Relaxed structures: CoPdNi3

Films of CoPdNi3 with (010) faces were cut to different thicknesses. Each has the bulk's composition, and bare surfaces. Indices refer to the conventional cell of the ordered crystal (Cm). The in-plane lattice was held at the bulk's, and all atoms relaxed.

CoPdNi3 (Cm), spin-polarized, relaxed in PBEsol:
{"group": "Cm", "cell": {"a": 8.368, "b": 2.546, "c": 6.169, "beta": 120.37}, "sites": [["Co", "2a", 0.2923, 0.5, 0.1907], ["Ni", "2a", 0.2048, 0, 0.8139], ["Ni", "2a", 0.4069, 0, 0.6084], ["Ni", "2a", 0.4966, 0.5, 0.9882], ["Pd", "2a", 0.0994, 0.5, 0.3988]]}

The (010) surface of CoPdNi3 (Cm), 3.8 Å film, spin-polarized, relaxed in r2SCAN:
15
Lattice="7.5609 -0.0145 0 -1.6295 5.9904 0 0 0 15.5463" pbc="T T F"
Pd -0.368 4.189 6.395
Co 2.015 0.65 6.647
Ni 6.41 1.714 6.626
Ni 2.896 3.061 6.619
Ni 3.872 5.313 6.63
Pd 4.2 1.219 7.773
Ni 0.86 2.402 7.773
Co 5.1 3.567 7.773
Ni 1.718 4.813 7.773
Ni 5.923 5.951 7.773
Co 2.015 0.65 8.9
Ni 6.41 1.714 8.92
Ni 2.896 3.061 8.928
Ni 3.872 5.313 8.916
Pd -0.368 4.189 9.151

The (010) surface of CoPdNi3 (Cm), 3.8 Å film, spin-polarized, relaxed in PBEsol:
15
Lattice="7.4756 0 0 -1.5997 5.958 0 0 0 15.5463" pbc="T T F"
Pd -0.388 4.2 6.416
Ni 6.332 1.742 6.619
Ni 2.895 3.023 6.634
Ni 3.849 5.264 6.627
Co 2 0.664 6.66
Pd 4.187 1.18 7.773
Ni 0.85 2.416 7.773
Co 5.032 3.546 7.773
Ni 1.693 4.785 7.773
Ni 5.867 5.949 7.773
Co 2 0.664 8.886
Ni 6.332 1.742 8.927
Ni 2.895 3.023 8.912
Ni 3.849 5.264 8.919
Pd -0.388 4.2 9.131

The (010) surface of CoPdNi3 (Cm), 5.1 Å film, spin-polarized, relaxed in r2SCAN:
20
Lattice="7.5609 -0.0145 0 -1.6295 5.9904 0 0 0 16.8194" pbc="T T F"
Pd -0.403 4.2 6.406
Ni 2.898 3.075 6.625
Ni 3.909 5.321 6.632
Ni 6.416 1.75 6.662
Co 2.016 0.596 6.76
Pd 4.215 1.21 7.64
Ni 0.868 2.383 7.746
Co 5.061 3.574 7.711
Ni 1.752 4.78 7.717
Ni 7.521 -0.011 7.779
Ni 2.926 2.991 9.04
Co 2.095 0.586 9.108
Ni 6.347 1.778 9.103
Ni 3.834 5.371 9.074
Pd -0.38 4.212 9.179
Co 4.981 3.584 10.059
Ni 7.494 0.072 10.195
Ni 0.943 2.333 10.187
Ni 1.82 4.752 10.157
Pd 4.192 1.197 10.413

The (010) surface of CoPdNi3 (Cm), 5.1 Å film, spin-polarized, relaxed in PBEsol:
20
Lattice="7.4756 0 0 -1.5997 5.958 0 0 0 16.8194" pbc="T T F"
Pd -0.4 4.197 6.437
Ni 2.87 3.035 6.63
Ni 3.883 5.274 6.631
Ni 6.347 1.765 6.665
Co 1.992 0.623 6.754
Pd 4.181 1.191 7.639
Co 4.998 3.561 7.741
Ni 1.73 4.768 7.72
Ni 7.452 0.015 7.802
Ni 0.864 2.381 7.781
Ni 2.914 2.994 9.017
Ni 3.802 5.36 9.039
Co 2.06 0.582 9.079
Ni 6.268 1.789 9.099
Pd -0.356 4.17 9.18
Co 4.93 3.602 10.066
Ni 7.408 0.056 10.189
Ni 0.945 2.295 10.189
Ni 1.809 4.744 10.155
Pd 4.138 1.218 10.383

The (010) surface of CoPdNi3 (Cm), 6.4 Å film, spin-polarized, relaxed in r2SCAN:
25
Lattice="7.5609 -0.0145 0 -1.6295 5.9904 0 0 0 18.0926" pbc="T T F"
Pd -0.375 4.202 6.391
Co 2.017 0.606 6.69
Ni 6.405 1.77 6.672
Ni 2.908 3.074 6.662
Ni 3.881 5.298 6.659
Ni 7.536 -0.007 7.749
Pd 4.207 1.203 7.651
Ni 0.905 2.373 7.753
Co 5.049 3.573 7.768
Ni 1.74 4.805 7.761
Co 2.022 0.645 9.046
Ni 6.396 1.702 9.046
Ni 2.93 3.052 9.046
Pd -0.393 4.176 9.046
Ni 3.83 5.326 9.046
Ni 7.536 -0.007 10.344
Ni 0.905 2.373 10.339
Co 5.049 3.573 10.325
Ni 1.74 4.805 10.332
Pd 4.207 1.203 10.442
Co 2.017 0.606 11.403
Ni 6.405 1.77 11.421
Ni 2.908 3.074 11.431
Ni 3.881 5.298 11.433
Pd -0.375 4.202 11.701

The (010) surface of CoPdNi3 (Cm), 6.4 Å film, spin-polarized, relaxed in PBEsol:
25
Lattice="7.4756 0 0 -1.5997 5.958 0 0 0 18.0926" pbc="T T F"
Pd -0.413 4.192 6.421
Co 2 0.614 6.711
Ni 6.331 1.774 6.662
Ni 2.886 3.034 6.666
Ni 3.882 5.265 6.663
Pd 4.177 1.18 7.652
Ni 1.73 4.774 7.734
Ni 7.452 0.033 7.777
Ni 0.886 2.376 7.766
Co 4.987 3.554 7.802
Co 2.03 0.648 9.046
Ni 6.299 1.768 9.046
Ni 2.915 3.012 9.046
Pd -0.363 4.19 9.046
Ni 3.804 5.31 9.046
Ni 7.452 0.033 10.315
Ni 0.886 2.376 10.326
Co 4.987 3.554 10.29
Pd 4.177 1.18 10.441
Ni 1.73 4.774 10.359
Co 2 0.614 11.382
Ni 6.331 1.774 11.431
Ni 2.886 3.034 11.426
Ni 3.882 5.265 11.429
Pd -0.413 4.192 11.672

The (010) surface of CoPdNi3 (Cm), 7.6 Å film, spin-polarized, relaxed in r2SCAN:
30
Lattice="7.5609 -0.0145 0 -1.6295 5.9904 0 0 0 19.3657" pbc="T T F"
Pd -0.378 4.2 6.394
Co 2.002 0.604 6.74
Ni 6.436 1.755 6.655
Ni 2.882 3.081 6.662
Ni 3.899 5.283 6.662
Pd 4.217 1.207 7.603
Ni 7.528 -0.006 7.81
Ni 0.89 2.378 7.79
Co 5.069 3.554 7.791
Ni 1.748 4.813 7.787
Ni 6.379 1.752 9.02
Ni 2.915 3.036 9.027
Ni 3.837 5.333 9.029
Co 2.034 0.627 9.094
Pd -0.38 4.2 9.064
Ni 7.511 0.033 10.338
Pd 4.216 1.198 10.302
Ni 0.871 2.345 10.336
Co 5 3.615 10.272
Ni 1.784 4.754 10.346
Co 2.104 0.566 11.575
Ni 6.343 1.811 11.578
Ni 2.933 2.996 11.556
Ni 3.856 5.366 11.576
Pd -0.378 4.209 11.763
Co 4.967 3.592 12.626
Ni 7.477 0.078 12.704
Ni 0.934 2.295 12.703
Ni 1.841 4.757 12.711
Pd 4.218 1.198 12.972

The (010) surface of CoPdNi3 (Cm), 7.6 Å film, spin-polarized, relaxed in PBEsol:
30
Lattice="7.4756 0 0 -1.5997 5.958 0 0 0 19.3657" pbc="T T F"
Pd -0.395 4.192 6.422
Co 1.981 0.623 6.724
Ni 6.355 1.763 6.671
Ni 2.862 3.045 6.662
Ni 3.885 5.264 6.659
Pd 4.175 1.187 7.622
Ni 7.45 0.021 7.821
Ni 0.886 2.371 7.819
Co 4.991 3.548 7.793
Ni 1.724 4.787 7.77
Ni 2.915 3.025 9.035
Ni 3.826 5.314 9.038
Co 2.031 0.619 9.061
Ni 6.298 1.772 9.055
Pd -0.375 4.177 9.062
Ni 7.452 0.046 10.331
Pd 4.163 1.198 10.303
Ni 0.888 2.335 10.327
Co 4.969 3.598 10.304
Ni 1.76 4.751 10.311
Ni 2.913 3 11.544
Ni 3.824 5.35 11.546
Co 2.053 0.569 11.573
Ni 6.262 1.808 11.595
Pd -0.363 4.166 11.744
Co 4.919 3.602 12.642
Ni 7.399 0.066 12.704
Ni 0.947 2.285 12.706
Ni 1.817 4.742 12.695
Pd 4.142 1.213 12.944
